Computed properties of Ta2Nb3C5 (P-6m2)

Ta2Nb3C5 was modelled from Ta2Nb3N5 (P-6m2; itself made from NbN by substitution) by replacing N by C.

VASP relaxed the cell in PBEsol, with PBE PAW potentials (C, Nb_sv, Ta_pv), a 520 eV cutoff, Gaussian smearing of 0.1 eV. A copy was also relaxed with the machine-learned potential PET-MAD-S 1.6.

Computing times, on virtual CPUs of a shared server
Method | k-points | One run
PBEsol (VASP) | 12×12×2 | 3.2 min on 1 CPU
PET-MAD-S 1.6 | n/a | under 1 s on 1 CPU
One run is the wall time to compute the 10-atom cell from scratch, at fixed geometry with those k-points, plus any analysis of its bands, orbitals and charges, which differs between methods.

The density of states is a broadened average over interpolated bands, and can be 20% or more from the value at the Fermi level itself. The formation energy's elemental references include diamond-cubic C.

{"space_group": "P-6m2 (No. 187)", "abc_angstrom": [3.027, 3.027, 14.291], "angles": [90, 90, 120], "sites": [["C", "2h", 0.3333, 0.6667, 0.1004], ["C", "2h", 0.3333, 0.6667, 0.2996], ["C", "1d", 0.3333, 0.6667, 0.5], ["Nb", "1e", 0.6667, 0.3333, 0], ["Nb", "2i", 0.6667, 0.3333, 0.4001], ["Ta", "2i", 0.6667, 0.3333, 0.2]]}

Property | Method and value
Formation energy (eV/atom) | PBEsol gives −0.227, PET-MAD-S 1.6 gives −0.329
Volume per atom (Å³) | PBEsol gives 11.34, PET-MAD-S 1.6 gives 11.66
Bulk modulus (GPa) | PET-MAD-S 1.6 gives 227
Density of states at E_F (states/eV per atom) | PBEsol gives 0.79

It has no band gap in PBEsol, and the states at the Fermi level are mainly Nb d and Ta d.

At 0 K, PET-MAD-S 1.6 finds no imaginary vibration in a supercell of 40 atoms.